Hexagonal RbMnHg3F9 from first principles

The starting structure is that of RbBe3ZnF9 (P-6c2), with Zn replaced by Mn, and Be replaced by Hg.

VASP relaxed the atoms and the lattice in PBE+U, with PBE PAW potentials (F, Mn_pv, Rb_sv, Hg), a 520 eV cutoff, Gaussian smearing of 0.05 eV, U = 3.9 eV on Mn d and 4×4×2 k-points along the computed cell's own vectors. r2SCAN was run once at that geometry, with no U, from the same starting spins. The spins are collinear and spin–orbit coupling is left out, so no moment has an orbital part. An atom's moment is the part within a sphere round it, so the atoms' moments needn't add up to the cell's. In a test, such moments on V to Ni lay typically 0.2 to 0.4 μB from measured ordered moments. In a test, a search of spin orders like the one below ended with antiparallel spins for three in four known antiferromagnets, and with parallel ones for seven in eight ferromagnets.

Computing times, on virtual CPUs of a shared Intel Xeon server
Method | k-points | Work | Runs | Total CPU time
PBE+U (VASP) | 4×4×2 | 1 cell of 28 atoms, relaxed | 5 | 5.4 h
r2SCAN (VASP) | 4×4×2 | 1 cell of 28 atoms, fixed geometry | 1 | 4.3 h
A total includes any relaxation, mostly from another method's geometry, and further runs for band edges, spin states, other properties or references, whose cells and meshes can differ.

The atoms moved far, or the cell changed much in shape, as it relaxed. So its bonds may not be those of the starting structure. The PBE+U formation energy is against the pure elements, each relaxed by the same method but with no U on Mn. It includes the fitted corrections of Wang et al. (2021) that the Materials Project uses: −0.462 eV for each F and −1.668 eV for each Mn. In a test on known compounds, such values lay typically 0.05 eV per atom from measured enthalpies, and over 0.18 in one case of ten. It doesn't show whether the crystal is stable against other compounds.

Net spin moment of the 28-atom cell: PBE+U gives 0.00 μB, r2SCAN gives 0.00 μB
Formation energy: PBE+U gives −2.129 eV/atom
Volume: PBE+U gives 20.58 Å³ per atom

In PBE+U the state given has antiparallel spins that cancel, and a gap at the computed k-points. Its spins started with sizes of 5 μB on Mn. The crystal was first relaxed from a start with parallel spins, and one other pattern of signs was then tried at that geometry. That lay 1 meV per atom of Mn below the first state, so it was relaxed in its turn and is the one given. The first had parallel spins, with a net moment of 10.00 μB for this cell. So small a difference leaves the true order open. The relaxation kept the symmetry of the atoms and their starting spins. Any distortions of under 0.02 Å were then averaged out.

The crystal is hexagonal (P-6c2). Its 28-atom cell in POSCAR format:
RbMnHg3F9
1.0
7.0465 0 0
-3.5233 6.1025 0
0 0 13.3995
F Mn Rb Hg
18 2 2 6
Direct
0.4103 0.3215 0.5903
0.9112 0.5897 0.5903
0.6785 0.0888 0.5903
0.6785 0.5897 0.4097
0.6768 0.9594 0.25
0.2826 0.3232 0.25
0.0406 0.7174 0.25
0.0406 0.3232 0.75
0.2826 0.9594 0.75
0.6768 0.7174 0.75
0.6785 0.5897 0.0903
0.9112 0.3215 0.4097
0.4103 0.0888 0.4097
0.4103 0.0888 0.0903
0.9112 0.3215 0.0903
0.4103 0.3215 0.9097
0.9112 0.5897 0.9097
0.6785 0.0888 0.9097
0.6667 0.3333 0.5
0.6667 0.3333 0
0 0 0.5
0 0 0
0.653 0.6181 0.25
0.653 0.0349 0.75
0.9651 0.6181 0.75
0.3819 0.347 0.75
0.3819 0.0349 0.25
0.9651 0.347 0.25

Spin moments in μB, in the same order of atoms:
PBE+U: 0.01 0.01 0.01 0.01 0.00 0.00 0.00 0.00 0.00 0.00 −0.01 0.01 0.01 −0.01 −0.01 −0.01 −0.01 −0.01 4.65 −4.65 0.00 0.00 0.00 0.00 0.00 0.00 0.00 0.00
r2SCAN: 0.02 0.02 0.02 0.02 0.00 0.00 0.00 0.00 0.00 0.00 −0.02 0.02 0.02 −0.02 −0.02 −0.02 −0.02 −0.02 4.56 −4.56 0.00 0.00 0.00 0.00 0.00 0.00 0.00 0.00